Tetragonal RhCuTi2 from first principles

RhCuTi2 was built from RhCuAl2 (P4/mmm; itself made from AlCu by substitution) by replacing Al by Ti.

The DFT code relaxed the cell in PBEsol, with the DFT code's soft PAW datasets, plane waves to 420 eV, Gaussian smearing of 0.1 eV. A copy was also relaxed with the machine-learned potential PET-OMat-S.

Computing times, on virtual CPUs of a shared Intel Xeon (Granite Rapids) server
Method | k-points | One run
PBEsol | 13×13×7 | 28 s on 1 CPU
PET-OMat-S | n/a | 1.5 s on 1 CPU
One run is the wall time to compute the 4-atom cell from scratch, at fixed geometry with those k-points, plus any analysis of its bands, orbitals and charges, which differs between methods.

A machine-learned potential finds that this structure, once disturbed, distorts and gains at least 7 meV per atom. The plasma energy is the unscreened one, from the bands' slopes on the Fermi surface, which was sampled on a fine grid of its own, and not on the k-mesh. It is not the plasmon's energy, which is shifted by transitions between bands. Among metals that have been measured, Drude fits to optical data mostly come within 10% of such values for simple and noble metals. They are up to about 40% lower for transition metals and their compounds, and lower still for strongly correlated ones. The mean over directions is a root mean square. The product ρλ of resistivity and mean free path follows from the Fermi surface alone, which was sampled on a fine grid of its own, and not on the k-mesh. It assumes one mean free path λ for all electrons, and gives neither ρ nor λ by itself. The smaller it is, the less resistivity a thin film's or wire's surfaces add. As a guide to real films it is rough: among metals that have been measured, fits to resistivity against thickness match it for some, and are larger for most, at times tenfold. The mean over directions is a harmonic one, and can be far from the value in any one direction: here the values in the basal plane and along c differ by a factor of up to 1.5.

Tetragonal, P4/mmm (No. 123), with a = 2.995 Å, c = 6.322 Å
Ti 2g (0, 0, 0.246)
Cu 1c (1/2, 1/2, 0)
Rh 1d (1/2, 1/2, 1/2)

Property | PBEsol | PET-OMat-S
Formation energy (eV/atom) | −0.411 | −0.407
Volume per atom (Å³) | 14.18 | 14.73
Drude plasma energy (mean over directions), in eV | 4.08 | n/a
Resistivity times mean free path, ρλ (mean over directions), in 10⁻¹⁶ Ω m² | 8.85 | n/a

It has no band gap in PBEsol, and the states at the Fermi level are mainly Ti d.

At 0 K, PBEsol finds no imaginary vibration at the zone centre, though PET-OMat-S finds almost no stiffness against one strain.